Cubic La2TiVO6 from first principles

The starting structure is that of LaTiO3 (Pm-3m), with 1/2 of the Ti replaced by V in one ordered arrangement.

LDA: plane-wave DFT (our DFT code), gave the structure
MACE-MPA-0: machine-learned potential, relaxed for itself
MS2: meta-GGA DFT (VASP), at the LDA geometry
HSE06: hybrid DFT (our DFT code), at the LDA geometry

Computing times, on virtual CPUs of a shared Intel Xeon (Granite Rapids) server
Method | k-points | One run
LDA (our DFT code) | 7×7×7 | 55 s on 1 CPU
MS2 (VASP) | 7×7×7 | not given
HSE06 (our DFT code) | 4×4×4 | 2.1 min on 4 CPUs
MACE-MPA-0 | n/a | under 1 s on 1 CPU
One run is the wall time to compute the 10-atom cell from scratch, at fixed geometry with those k-points, plus any analysis of its bands, orbitals and charges, which differs between methods.

A machine-learned potential finds that this structure, once disturbed, distorts and gains at least 99 meV per atom. The density of states is a broadened average over interpolated bands, and can be 20% or more from the value at the Fermi level itself. LDA often misses the gap of magnetic compounds like this one. The spins were started parallel, and another order may lie lower.

The crystal is cubic (Fm-3m). Its primitive cell in fractional coordinates:
a, b, c = 5.431, 5.431, 5.431 Å; α, β, γ = 60°, 60°, 60°
O 0.7486 0.2514 0.2514
O 0.2514 0.7486 0.2514
O 0.2514 0.2514 0.7486
O 0.2514 0.7486 0.7486
O 0.7486 0.2514 0.7486
O 0.7486 0.7486 0.2514
Ti 0 0 0
V 0.5 0.5 0.5
La 0.25 0.25 0.25
La 0.75 0.75 0.75

Property | Method and value
Formation energy (eV/atom) | LDA gives −3.436
Spin moment per atom (μB) | LDA gives 0.10, MS2 gives 0.24, HSE06 gives 0.30
Volume per atom (Å³) | LDA gives 11.33, MACE-MPA-0 gives 12.48
Bulk modulus (GPa) | MACE-MPA-0 gives 187
Density of states at E_F (states/eV per atom) | LDA gives 0.45, MS2 gives 0.34
Highest phonon at Γ (cm⁻¹) | LDA gives 755, MACE-MPA-0 gives 692

It has no band gap in LDA.

At 0 K, LDA finds it unstable, with imaginary vibration at the zone centre (down to 131i cm⁻¹).